Relaxed structures: Ta3Au

In Ta3Au, one Au atom in 8 was replaced by Ti or Ru. All runs used one cell of 32 atoms, in which the atoms and the lattice relaxed.

Ti substituting for Au in Ta3Au (Pm-3n), 1 in 8, relaxed in r2SCAN:
{"group": "Im-3", "cell": {"a": 10.425}, "sites": [["Au", "6b", 0, 0, 0.5], ["Au", "8c", 0.25, 0.25, 0.25], ["Ta", "24g", 0, 0.126, 0.2439], ["Ta", "24g", 0, 0.3761, 0.2534], ["Ti", "2a", 0, 0, 0]]}

Ti substituting for Au in Ta3Au (Pm-3n), 1 in 8, relaxed in PBEsol:
{"group": "Im-3", "cell": {"a": 10.36}, "sites": [["Au", "6b", 0, 0, 0.5], ["Au", "8c", 0.25, 0.25, 0.25], ["Ta", "24g", 0, 0.1254, 0.245], ["Ta", "24g", 0, 0.3758, 0.253], ["Ti", "2a", 0, 0, 0]]}

Ti substituting for Au in Ta3Au (Pm-3n), 1 in 8, relaxed in HSE06:
{"group": "Im-3", "cell": {"a": 10.434}, "sites": [["Au", "6b", 0, 0, 0.5], ["Au", "8c", 0.25, 0.25, 0.25], ["Ta", "24g", 0, 0.1269, 0.2415], ["Ta", "24g", 0, 0.3767, 0.2544], ["Ti", "2a", 0, 0, 0]]}

Ru substituting for Au in Ta3Au (Pm-3n), 1 in 8, relaxed in r2SCAN:
{"group": "Im-3", "cell": {"a": 10.401}, "sites": [["Au", "6b", 0, 0, 0.5], ["Au", "8c", 0.25, 0.25, 0.25], ["Ru", "2a", 0, 0, 0], ["Ta", "24g", 0, 0.1234, 0.2459], ["Ta", "24g", 0, 0.3745, 0.25]]}

Ru substituting for Au in Ta3Au (Pm-3n), 1 in 8, relaxed in PBEsol:
{"group": "Im-3", "cell": {"a": 10.338}, "sites": [["Au", "6b", 0, 0, 0.5], ["Au", "8c", 0.25, 0.25, 0.25], ["Ru", "2a", 0, 0, 0], ["Ta", "24g", 0, 0.1234, 0.2462], ["Ta", "24g", 0, 0.3747, 0.2499]]}

Ru substituting for Au in Ta3Au (Pm-3n), 1 in 8, relaxed in HSE06:
{"group": "Im-3", "cell": {"a": 10.405}, "sites": [["Au", "6b", 0, 0, 0.5], ["Au", "8c", 0.25, 0.25, 0.25], ["Ru", "2a", 0, 0, 0], ["Ta", "24g", 0, 0.1232, 0.2451], ["Ta", "24g", 0, 0.374, 0.2506]]}
